Relaxed structures: TlCdSbBr6

In TlCdSbBr6, every Cd atom was replaced by Mg, Ca, Zn or Hg. Each began in the structure of TlCdSbBr6, and the atoms and the lattice relaxed within its symmetry.

TlCdSbBr6 (P312), relaxed in PBEsol (VASP):
{"group": "P312", "cell": {"a": 7.146, "c": 7.077}, "sites": [["Br", "6l", 0.0042, 0.3699, 0.2712], ["Cd", "1d", "1/3", "2/3", 0.5], ["Sb", "1f", "2/3", "1/3", 0.5], ["Tl", "1a", 0, 0, 0]]}

TlCdSbBr6 (P312), relaxed in vdW-DF3-opt2 (Quantum ESPRESSO):
{"group": "P312", "cell": {"a": 7.242, "c": 6.926}, "sites": [["Br", "6l", 0.0042, 0.3753, 0.2626], ["Cd", "1d", "1/3", "2/3", 0.5], ["Sb", "1f", "2/3", "1/3", 0.5], ["Tl", "1a", 0, 0, 0]]}

TlCdSbBr6 (P312), relaxed in r2SCAN (GPAW):
{"group": "P312", "cell": {"a": 7.216, "c": 7.193}, "sites": [["Br", "6l", 0.0037, 0.3699, 0.2744], ["Cd", "1d", "1/3", "2/3", 0.5], ["Sb", "1f", "2/3", "1/3", 0.5], ["Tl", "1a", 0, 0, 0]]}

TlMgSbBr6 (P312), relaxed in vdW-DF3-opt2 (Quantum ESPRESSO):
{"group": "P312", "cell": {"a": 7.135, "c": 6.923}, "sites": [["Br", "6l", 0.0154, 0.382, 0.269], ["Mg", "1d", "1/3", "2/3", 0.5], ["Sb", "1f", "2/3", "1/3", 0.5], ["Tl", "1a", 0, 0, 0]]}

TlCaSbBr6 (P312), relaxed in PBEsol (VASP):
{"group": "P312", "cell": {"a": 7.307, "c": 6.985}, "sites": [["Br", "6l", 0.3698, 0.0076, 0.2669], ["Ca", "1d", "1/3", "2/3", 0.5], ["Sb", "1f", "2/3", "1/3", 0.5], ["Tl", "1a", 0, 0, 0]]}

TlCaSbBr6 (P312), relaxed in vdW-DF3-opt2 (Quantum ESPRESSO):
{"group": "P312", "cell": {"a": 7.374, "c": 6.86}, "sites": [["Br", "6l", 0.3739, 0.0054, 0.2594], ["Ca", "1d", "1/3", "2/3", 0.5], ["Sb", "1f", "2/3", "1/3", 0.5], ["Tl", "1a", 0, 0, 0]]}

TlCaSbBr6 (P312), relaxed in HSE06 (VASP):
{"group": "P312", "cell": {"a": 7.406, "c": 7.301}, "sites": [["Br", "6l", 0.3717, 0.0104, 0.2778], ["Ca", "1d", "1/3", "2/3", 0.5], ["Sb", "1f", "2/3", "1/3", 0.5], ["Tl", "1a", 0, 0, 0]]}

TlZnSbBr6 (P312), relaxed in vdW-DF3-opt2 (Quantum ESPRESSO):
{"group": "P312", "cell": {"a": 7.069, "c": 6.927}, "sites": [["Br", "6l", 0.021, 0.3838, 0.2721], ["Sb", "1f", "2/3", "1/3", 0.5], ["Tl", "1a", 0, 0, 0], ["Zn", "1d", "1/3", "2/3", 0.5]]}

TlZnSbBr6 (P312), relaxed in HSE06 (VASP):
{"group": "P312", "cell": {"a": 7.053, "c": 7.427}, "sites": [["Br", "6l", 0.0181, 0.3773, 0.2908], ["Sb", "1f", "2/3", "1/3", 0.5], ["Tl", "1a", 0, 0, 0], ["Zn", "1d", "1/3", "2/3", 0.5]]}

TlHgSbBr6 (P312), relaxed in vdW-DF3-opt2 (Quantum ESPRESSO):
{"group": "P312", "cell": {"a": 7.28, "c": 6.926}, "sites": [["Br", "6l", 0.3724, 0.0004, 0.2598], ["Hg", "1d", "1/3", "2/3", 0.5], ["Sb", "1f", "2/3", "1/3", 0.5], ["Tl", "1a", 0, 0, 0]]}

TlHgSbBr6 (P312), relaxed in r2SCAN (GPAW):
{"group": "P312", "cell": {"a": 7.267, "c": 7.182}, "sites": [["Br", "6l", 0.368, 0.0014, 0.2715], ["Hg", "1d", "1/3", "2/3", 0.5], ["Sb", "1f", "2/3", "1/3", 0.5], ["Tl", "1a", 0, 0, 0]]}

TlHgSbBr6 (P312), relaxed in HSE06 (VASP):
{"group": "P312", "cell": {"a": 7.282, "c": 7.372}, "sites": [["Br", "6l", 0.3688, 0.0019, 0.2803], ["Hg", "1d", "1/3", "2/3", 0.5], ["Sb", "1f", "2/3", "1/3", 0.5], ["Tl", "1a", 0, 0, 0]]}

TlZnSbBr6 (P312), held on the lattice of TlCdSbBr6, relaxed in PBEsol (VASP):
{"group": "P312", "cell": {"a": 7.146, "c": 7.077}, "sites": [["Br", "6l", 0.0208, 0.3825, 0.2837], ["Sb", "1f", "2/3", "1/3", 0.5], ["Tl", "1a", 0, 0, 0], ["Zn", "1d", "1/3", "2/3", 0.5]]}

TlZnSbBr6 (P312), held on the lattice of TlCdSbBr6, relaxed in vdW-DF3-opt2 (Quantum ESPRESSO):
{"group": "P312", "cell": {"a": 7.242, "c": 6.926}, "sites": [["Br", "6l", 0.0204, 0.3864, 0.2752], ["Sb", "1f", "2/3", "1/3", 0.5], ["Tl", "1a", 0, 0, 0], ["Zn", "1d", "1/3", "2/3", 0.5]]}

TlZnSbBr6 (P312), held on the lattice of TlCdSbBr6, relaxed in HSE06 (VASP):
{"group": "P312", "cell": {"a": 7.236, "c": 7.389}, "sites": [["Br", "6l", 0.0172, 0.3825, 0.2926], ["Sb", "1f", "2/3", "1/3", 0.5], ["Tl", "1a", 0, 0, 0], ["Zn", "1d", "1/3", "2/3", 0.5]]}
